Relaxed structures: In5Al3N8

In In5Al3N8, every In atom was replaced by Sc or Ga. Each began in the structure of In5Al3N8, and the atoms and the lattice relaxed within its symmetry.

Ga5Al3N8 (P3m1), held on the lattice of In5Al3N8, relaxed in PBE (VASP):
{"group": "P3m1", "cell": {"a": 3.399, "c": 22.335}, "sites": [["Al", "1a", 0, 0, 0.2515], ["Al", "1a", 0, 0, 0.4996], ["Al", "1a", 0, 0, 0.7477], ["Ga", "1a", 0, 0, 0.0001], ["Ga", "1c", "2/3", "1/3", 0.1279], ["Ga", "1c", "2/3", "1/3", 0.3758], ["Ga", "1c", "2/3", "1/3", 0.6239], ["Ga", "1c", "2/3", "1/3", 0.8722], ["N", "1a", 0, 0, 0.16], ["N", "1a", 0, 0, 0.408], ["N", "1a", 0, 0, 0.6561], ["N", "1a", 0, 0, 0.9037], ["N", "1c", "2/3", "1/3", 0.0315], ["N", "1c", "2/3", "1/3", 0.2793], ["N", "1c", "2/3", "1/3", 0.5273], ["N", "1c", "2/3", "1/3", 0.7754]]}
